Crystal record: Ti4CuAg11 (Pm-3m)

Ti4CuAg11 was modelled from TiCu3 (I4/mmm) by replacing 91.7% of the Cu by Ag in an ordered pattern.

How was it computed?
Structure relaxed by r2SCAN in the program VASP. Relaxed separately: PBEsol (Quantum ESPRESSO) and the machine-learned potential MACE-MPA-0.

Computing times, on virtual CPUs of a shared AMD EPYC server
Method | k-points | One run
r2SCAN (VASP) | 6×6×6 | not given
PBEsol (Quantum ESPRESSO) | 6×6×6 | 4.9 min on 16 CPUs
MACE-MPA-0 | n/a | under 1 s on 1 CPU
One run is the wall time to compute the 16-atom cell from scratch, at fixed geometry with those k-points, plus any analysis of its bands, orbitals and charges, which differs between methods.

A machine-learned potential finds that this structure, once disturbed, distorts and gains at least 42 meV per atom. The density of states is a broadened average over interpolated bands, and can be 20% or more from the value at the Fermi level itself.

Where are the atoms?
data_Ti4CuAg11
_symmetry_space_group_name_H-M 'Pm-3m'
_symmetry_Int_Tables_number 221
_cell_length_a 6.429
_cell_length_b 6.429
_cell_length_c 6.429
_cell_angle_alpha 90
_cell_angle_beta 90
_cell_angle_gamma 90
loop_
_atom_site_label
_atom_site_fract_x
_atom_site_fract_y
_atom_site_fract_z
Ti1 0 0 0.5
Ti2 0.5 0.5 0.5
Ag1 0 0.5 0.5
Cu1 0 0 0
Ag2 0.2439 0.2439 0.2439

What does the calculation predict?
Method | Formation energy (eV/atom) | Volume per atom (Å³) | Bulk modulus (GPa) | Density of states within 0.4 eV of E_F (states/eV per atom)
r2SCAN | 0.139 | 16.61 | n/a | 0.79
PBEsol | 0.075 | 16.15 | n/a | 0.78
MACE-MPA-0 | 0.107 | 17.36 | 89 | n/a

It has no band gap in r2SCAN, and the states at the Fermi level are mainly Ti d.

What is known of its stability?
At 0 K, MACE-MPA-0 finds it unstable, with imaginary vibration at the zone centre (down to 51i cm⁻¹). In r2SCAN it is unstable against its elements.